Crystal record: Cd5MgSTe5 (Pmm2)

Cd5MgSTe5 was modelled from Cd5ZnSTe5 (Pmm2; itself made from CdTe by substitution) by replacing Zn by Mg.

How was it computed?
VASP relaxed the cell in HSE06, with PBE PAW potentials (Mg, S, Cd, Te_GW), a 450 eV cutoff, Gaussian smearing of 0.02 eV, 25% exact exchange screened at 0.2 1/Å, and energies, forces and stresses corrected to twice the k-points along each axis by r2SCAN's change. That geometry also served for G0W0@HSE06 (VASP).

Computing times, on virtual CPUs of a shared Intel Xeon server
Method | k-points | One run
HSE06 (VASP) | 3×3×1 | not given
r2SCAN (VASP) | 6×6×2 | not given
GLLB-SC (GPAW) | 6×6×2 | 5.1 min on 2 CPUs
M05 (VASP) | 4×4×1 | not given
G0W0@HSE06 (VASP) | 3×3×1 | not given
evGW0@r2SCAN (VASP) | 3×3×1 | not given
One run is the wall time to compute the 12-atom cell from scratch, at fixed geometry with those k-points, plus any analysis of its bands, orbitals and charges, which differs between methods. Semilocal runs correct the energies, forces and stresses of HSE06 (VASP) for a coarse k-mesh, and a single run's time leaves them out.

The G0W0@HSE06 gap is rough, as its basis and k-mesh aren't fully converged. Spin-orbit coupling is left out of the properties listed below, though the crystal holds Te. The formation energy's elemental references include the S8 molecule. Optical values are for the mean permittivity over polarisations, from direct transitions, broadened by 0.1 eV or more, and lack excitons, local fields and phonons. They have a k-mesh of their own, which can leave them a few per cent off. For G0W0@HSE06 they come from the transitions of r2SCAN, all moved by the difference between the direct gaps, which can jump by a few tenths of an eV where that gap changes its k-point or its bands. For HSE06 they come from its own bands, often on a coarser mesh. The onset of absorption is not the band gap. In tests on known crystals, it was typically 23% too low in PBEsol and 8% too low in r2SCAN, but 9% too high with the hybrid HSE06. The HSE06 k-mesh is coarse, which can put its gap about 0.1 eV off.

What does the calculation predict?
Property | HSE06 | G0W0@HSE06
Band gap (eV) | 1.69 | 2.02
Formation energy (eV/atom) | −0.670 | n/a
Volume per atom (Å³) | 33.23 | n/a
Onset of strong absorption (10 per μm), in eV | 3.07 | 3.22

In HSE06 the gap is direct; the valence edge is mainly Te p; the conduction edge is mainly Cd s and Te s. The self-consistent evGW0@r2SCAN in the program VASP gives a band gap of 1.94 eV. PBEsol in the program GPAW disagrees on the band gap, giving 0.84 eV. M05 typically makes a semiconductor's gap 0.8 eV too wide. The hybrid M05 in the program VASP disagrees on the band gap, giving 2.65 eV.

What is known of its stability?
At 0 K, the machine-learned potential PET-OMat-S finds no imaginary vibration in a supercell of 48 atoms.

Where are the atoms?
The crystal is orthorhombic (Pmm2). Its primitive cell in POSCAR format:
Cd5MgSTe5
1.0
4.5577 0 0
0 4.5576 0
0 0 19.1971
S Mg Cd Te
1 1 5 5
Direct
0 0.5 0.4172
0.5 0.5 0.8298
0 0 0.0013
0.5 0.5 0.176
0 0 0.3498
0.5 0.5 0.4847
0 0 0.6584
0.5 0 0.2631
0.5 0 0.5714
0 0.5 0.7461
0.5 0 0.9135
0 0.5 0.0886